Orthorhombic Zn6Cd2SeTe7 from first principles

This crystal was modelled from Zn8SeTe7 (Pmm2; itself made from ZnTe by substitution) by replacing 25% of the Zn by Cd in an ordered pattern.

r2SCAN: meta-GGA DFT (VASP), gave the structure
HSE06: hybrid DFT (VASP), at the r2SCAN geometry
PBEsol: plane-wave DFT (VASP), relaxed for itself

Computing times, on virtual CPUs of a shared Intel Xeon server
Method | k-points | One run
r2SCAN (VASP) | 6×3×2 | 3.4 min on 12 CPUs
PBEsol (VASP) | 6×3×2 | 4.3 min on 2 CPUs
HSE06 (VASP) | 4×2×1 | 4.1 min on 16 CPUs
M08-SO (VASP) | 4×2×1 | 6.4 min on 16 CPUs
One run is the wall time to compute the 16-atom cell from scratch, at fixed geometry with those k-points, plus any analysis of its bands, orbitals and charges, which differs between methods.

Spin-orbit coupling is left out of the properties listed below, though the crystal holds Te. Optical values are for the mean permittivity over polarisations, from direct transitions, broadened by 0.1 eV or more, and lack excitons, local fields and phonons. They have a k-mesh of their own (8×4×4), which can leave them a few per cent off. For HSE06 they come from the transitions of r2SCAN, all moved by the difference between the direct gaps, which can jump by a few tenths of an eV where that gap changes its k-point or its bands. The onset of absorption is not the band gap. In tests on known crystals, it was typically 23% too low in PBEsol and 8% too low in r2SCAN, but 9% too high with the hybrid HSE06. In tests on transparent crystals, the index at 589 nm was typically 11% too high in PBEsol and 6% too high in r2SCAN, and 3 or 4% off with the hybrid HSE06.

data_Zn6Cd2SeTe7
_symmetry_space_group_name_H-M 'Pmm2'
_symmetry_Int_Tables_number 25
_cell_length_a 4.364
_cell_length_b 8.748
_cell_length_c 12.337
_cell_angle_alpha 90
_cell_angle_beta 90
_cell_angle_gamma 90
loop_
_atom_site_label
_atom_site_fract_x
_atom_site_fract_y
_atom_site_fract_z
Zn1 0 0.2638 0.7566
Cd1 0.5 0.5 0.5018
Zn2 0 0.2493 0.2475
Zn3 0.5 0.5 0.987
Cd2 0.5 0 0.0009
Zn4 0.5 0 0.5044
Se1 0 0.5 0.8748
Te1 0.5 0.2441 0.6349
Te2 0 0.5 0.3638
Te3 0.5 0.2639 0.1252
Te4 0 0 0.8633
Te5 0 0 0.3756

Property | r2SCAN | HSE06 | PBEsol
Band gap (eV) | 1.08 | 1.54 | 0.58
Formation energy (eV/atom) | −0.563 | n/a | −0.394
Volume per atom (Å³) | 29.43 | n/a | 28.74
Onset of strong absorption (10 per μm), in eV | 2.62 | 3.01 | 2.19
Reflectance at 589 nm (%) | 26.5 | 24.6 | 32.7

In r2SCAN the gap is direct; the valence edge is mainly Te p; the conduction edge is mainly Zn s and Te s. M08-SO typically makes a semiconductor's gap 1.7 eV too wide. The hybrid M08-SO in the program VASP disagrees on the band gap, giving 2.92 eV.

Its r2SCAN energy of mixing from Zn8SeTe7 and Cd8SeTe7 in the Pmm2 structure is +26 meV/atom.